Relaxed structures: SrCrO4

Films of SrCrO4 with (001) faces were cut to different thicknesses. Each has the bulk's composition, and bare surfaces. The in-plane lattice was held at the bulk's, and all atoms relaxed.

The (001) surface of SrCrO4 (I41/a), 6.1 Å film, relaxed in HSE06:
12
Lattice="5.1955 0 0 0 5.1955 0 0 0 17.9063" pbc="T T F"
O 4.537 1.157 6.488
O 0.659 4.039 6.488
Cr 0 0 7.393
Sr 2.598 2.598 7.519
O 1.223 0.652 8.292
O 3.972 4.544 8.292
O 3.972 1.946 9.614
O 1.223 3.25 9.614
Sr 2.598 0 10.387
Cr 0 2.598 10.513
O 0.659 1.441 11.418
O 4.537 3.754 11.418

The (001) surface of SrCrO4 (I41/a), 6.1 Å film, relaxed in PBEsol:
12
Lattice="5.1597 0 0 0 5.1597 0 0 0 17.9063" pbc="T T F"
O 4.495 1.169 6.506
O 0.664 3.99 6.506
Cr 0 0 7.426
Sr 2.58 2.58 7.517
O 1.235 0.66 8.33
O 3.924 4.499 8.33
O 3.924 1.92 9.576
O 1.235 3.24 9.576
Sr 2.58 0 10.389
Cr 0 2.58 10.481
O 0.664 1.411 11.401
O 4.495 3.749 11.401

The (001) surface of SrCrO4 (I41/a), 6.1 Å film, relaxed in r2SCAN:
12
Lattice="5.1899 0 0 0 5.1899 0 0 0 17.9063" pbc="T T F"
O 4.534 1.172 6.503
O 0.655 4.018 6.503
Cr 0 0 7.421
Sr 2.595 2.595 7.501
O 1.236 0.653 8.324
O 3.954 4.537 8.324
O 3.954 1.942 9.582
O 1.236 3.248 9.582
Sr 2.595 0 10.405
Cr 0 2.595 10.485
O 0.655 1.423 11.403
O 4.534 3.767 11.403

The (001) surface of SrCrO4 (I41/a), 6.1 Å film, relaxed in r2SCAN+rVV10:
12
Lattice="5.1612 0 0 0 5.1612 0 0 0 17.9063" pbc="T T F"
O 4.515 1.175 6.51
O 0.646 3.986 6.51
Cr 0 0 7.43
Sr 2.581 2.581 7.495
O 1.237 0.646 8.334
O 3.925 4.515 8.334
O 3.925 1.934 9.572
O 1.237 3.227 9.572
Sr 2.581 0 10.411
Cr 0 2.581 10.476
O 0.646 1.405 11.397
O 4.515 3.756 11.397

The (001) surface of SrCrO4 (I41/a), 9.2 Å film, relaxed in HSE06:
18
Lattice="5.1955 0 0 0 5.1955 0 0 0 20.9728" pbc="T T F"
O 4.542 1.165 6.48
O 0.653 4.031 6.48
Cr 0 0 7.386
Sr 2.598 2.598 7.475
O 1.222 0.638 8.29
O 3.973 4.558 8.29
O 3.968 2.022 9.585
O 1.228 3.174 9.585
Sr 2.598 0 10.486
Cr 0 2.598 10.486
O 0.576 1.37 11.388
O 4.619 3.825 11.388
O 3.235 1.376 12.683
O 1.96 3.82 12.683
Sr 0 0 13.498
Cr 2.598 2.598 13.587
O 1.433 1.945 14.492
O 3.762 3.251 14.492

The (001) surface of SrCrO4 (I41/a), 9.2 Å film, relaxed in PBEsol:
18
Lattice="5.1597 0 0 0 5.1597 0 0 0 20.9728" pbc="T T F"
O 4.502 1.178 6.513
O 0.658 3.982 6.513
Cr 0 0 7.432
Sr 2.58 2.58 7.497
O 1.235 0.645 8.342
O 3.925 4.515 8.342
O 3.923 1.992 9.572
O 1.237 3.168 9.572
Sr 2.58 0 10.486
Cr 0 2.58 10.486
O 0.588 1.343 11.401
O 4.572 3.817 11.401
O 3.225 1.345 12.63
O 1.935 3.815 12.63
Sr 0 0 13.475
Cr 2.58 2.58 13.54
O 1.402 1.922 14.459
O 3.758 3.238 14.459

The (001) surface of SrCrO4 (I41/a), 9.2 Å film, relaxed in r2SCAN:
18
Lattice="5.1899 0 0 0 5.1899 0 0 0 20.9728" pbc="T T F"
O 4.541 1.18 6.503
O 0.649 4.01 6.503
Cr 0 0 7.419
Sr 2.595 2.595 7.476
O 1.236 0.638 8.328
O 3.954 4.552 8.328
O 3.954 2.012 9.573
O 1.236 3.178 9.573
Sr 2.595 0 10.486
Cr 0 2.595 10.486
O 0.583 1.359 11.399
O 4.607 3.831 11.399
O 3.233 1.359 12.645
O 1.957 3.831 12.645
Sr 0 0 13.496
Cr 2.595 2.595 13.553
O 1.415 1.946 14.47
O 3.775 3.243 14.47

The (001) surface of SrCrO4 (I41/a), 9.2 Å film, relaxed in r2SCAN+rVV10:
18
Lattice="5.1612 0 0 0 5.1612 0 0 0 20.9728" pbc="T T F"
O 4.521 1.183 6.515
O 0.64 3.978 6.515
Cr 0 0 7.434
Sr 2.581 2.581 7.48
O 1.236 0.632 8.343
O 3.925 4.529 8.343
O 3.926 2 9.572
O 1.235 3.161 9.572
Sr 2.581 0 10.486
Cr 0 2.581 10.486
O 0.581 1.345 11.401
O 4.581 3.816 11.401
O 3.213 1.344 12.63
O 1.948 3.817 12.63
Sr 0 0 13.493
Cr 2.581 2.581 13.539
O 1.397 1.941 14.458
O 3.764 3.22 14.458

The (001) surface of SrCrO4 (I41/a), 12.3 Å film, relaxed in HSE06:
24
Lattice="5.1955 0 0 0 5.1955 0 0 0 24.0392" pbc="T T F"
O 4.544 1.165 6.462
O 0.651 4.03 6.462
Cr 0 0 7.366
Sr 2.598 2.598 7.463
O 1.223 0.636 8.271
O 3.972 4.56 8.271
O 3.959 2.031 9.576
O 1.236 3.164 9.576
Sr 2.598 0 10.447
Cr 0 2.598 10.479
O 0.555 1.37 11.387
O 4.64 3.826 11.387
O 3.153 1.37 12.652
O 2.043 3.826 12.652
Sr 0 0 13.592
Cr 2.598 2.598 13.56
O 1.362 2.031 14.463
O 3.834 3.164 14.463
O 3.821 0.636 15.768
O 1.375 4.56 15.768
Sr 0 2.598 16.576
Cr 2.598 0 16.673
O 1.946 1.165 17.578
O 3.249 4.03 17.578

The (001) surface of SrCrO4 (I41/a), 12.3 Å film, relaxed in PBEsol:
24
Lattice="5.1597 0 0 0 5.1597 0 0 0 24.0392" pbc="T T F"
O 4.503 1.179 6.509
O 0.657 3.981 6.509
Cr 0 0 7.427
Sr 2.58 2.58 7.5
O 1.235 0.643 8.338
O 3.924 4.516 8.338
O 3.915 2.001 9.579
O 1.245 3.159 9.579
Sr 2.58 0 10.469
Cr 0 2.58 10.493
O 0.568 1.342 11.413
O 4.592 3.817 11.413
O 3.148 1.342 12.626
O 2.012 3.817 12.626
Cr 2.58 2.58 13.547
Sr 0 0 13.57
O 1.335 2.001 14.46
O 3.825 3.159 14.46
O 3.815 0.643 15.701
O 1.345 4.516 15.701
Sr 0 2.58 16.539
Cr 2.58 0 16.612
O 1.923 1.179 17.53
O 3.236 3.981 17.53

The (001) surface of SrCrO4 (I41/a), 12.3 Å film, relaxed in r2SCAN:
24
Lattice="5.1899 0 0 0 5.1899 0 0 0 24.0392" pbc="T T F"
O 4.543 1.181 6.495
O 0.647 4.009 6.495
Cr 0 0 7.411
Sr 2.595 2.595 7.474
O 1.236 0.635 8.321
O 3.953 4.555 8.321
O 3.946 2.021 9.574
O 1.244 3.169 9.574
Sr 2.595 0 10.465
Cr 0 2.595 10.486
O 0.564 1.358 11.405
O 4.626 3.832 11.405
O 3.159 1.358 12.635
O 2.031 3.832 12.635
Sr 0 0 13.574
Cr 2.595 2.595 13.553
O 1.351 2.021 14.466
O 3.839 3.169 14.466
O 3.831 0.635 15.718
O 1.359 4.555 15.718
Cr 2.595 0 16.628
Sr 0 2.595 16.565
O 1.948 1.181 17.544
O 3.242 4.009 17.544

The (001) surface of SrCrO4 (I41/a), 12.3 Å film, relaxed in r2SCAN+rVV10:
24
Lattice="5.1612 0 0 0 5.1612 0 0 0 24.0392" pbc="T T F"
O 4.522 1.184 6.512
O 0.639 3.977 6.512
Cr 0 0 7.431
Sr 2.581 2.581 7.481
O 1.237 0.631 8.34
O 3.924 4.53 8.34
O 3.919 2.006 9.576
O 1.242 3.155 9.576
Sr 2.581 0 10.472
Cr 0 2.581 10.489
O 0.564 1.345 11.409
O 4.597 3.816 11.409
O 3.145 1.345 12.63
O 2.016 3.816 12.63
Cr 2.581 2.581 13.55
Sr 0 0 13.567
O 1.338 2.006 14.463
O 3.823 3.155 14.463
O 3.817 0.631 15.699
O 1.344 4.53 15.699
Cr 2.581 0 16.609
Sr 0 2.581 16.558
O 1.942 1.184 17.527
O 3.219 3.977 17.527
